Relaxed structures: Mo3TlTe3

A uniaxial stress strained Mo3TlTe3 along [0001]. Positive strain is tensile. The atoms and the rest of the lattice relaxed, so that the only stress is the imposed one.

Mo3TlTe3 (P63/m), -0.8% uniaxial strain along [0001], relaxed in PBEsol (VASP):
{"group": "P6_3/m", "cell": {"a": 9.451, "c": 4.525}, "sites": [["Mo", "6h", 0.0274, 0.1731, 0.75], ["Te", "6h", 0.0592, 0.3693, 0.25], ["Tl", "2d", "1/3", "2/3", 0.75]]}

Mo3TlTe3 (P63/m), -1.6% uniaxial strain along [0001], relaxed in PBEsol (VASP):
{"group": "P6_3/m", "cell": {"a": 9.48, "c": 4.489}, "sites": [["Mo", "6h", 0.0265, 0.1724, 0.75], ["Te", "6h", 0.0575, 0.3686, 0.25], ["Tl", "2d", "1/3", "2/3", 0.75]]}

Mo3TlTe3 (P63/m), -2.4% uniaxial strain along [0001], relaxed in PBEsol (VASP):
{"group": "P6_3/m", "cell": {"a": 9.508, "c": 4.452}, "sites": [["Mo", "6h", 0.0257, 0.1718, 0.75], ["Te", "6h", 0.0559, 0.3681, 0.25], ["Tl", "2d", "1/3", "2/3", 0.75]]}

Mo3TlTe3 (P63/m), -2.4% uniaxial strain along [0001], other dimensions held, relaxed in PBEsol (VASP):
{"group": "P6_3/m", "cell": {"a": 9.423, "c": 4.452}, "sites": [["Mo", "6h", 0.0269, 0.1736, 0.75], ["Te", "6h", 0.0584, 0.3715, 0.25], ["Tl", "2d", "1/3", "2/3", 0.75]]}
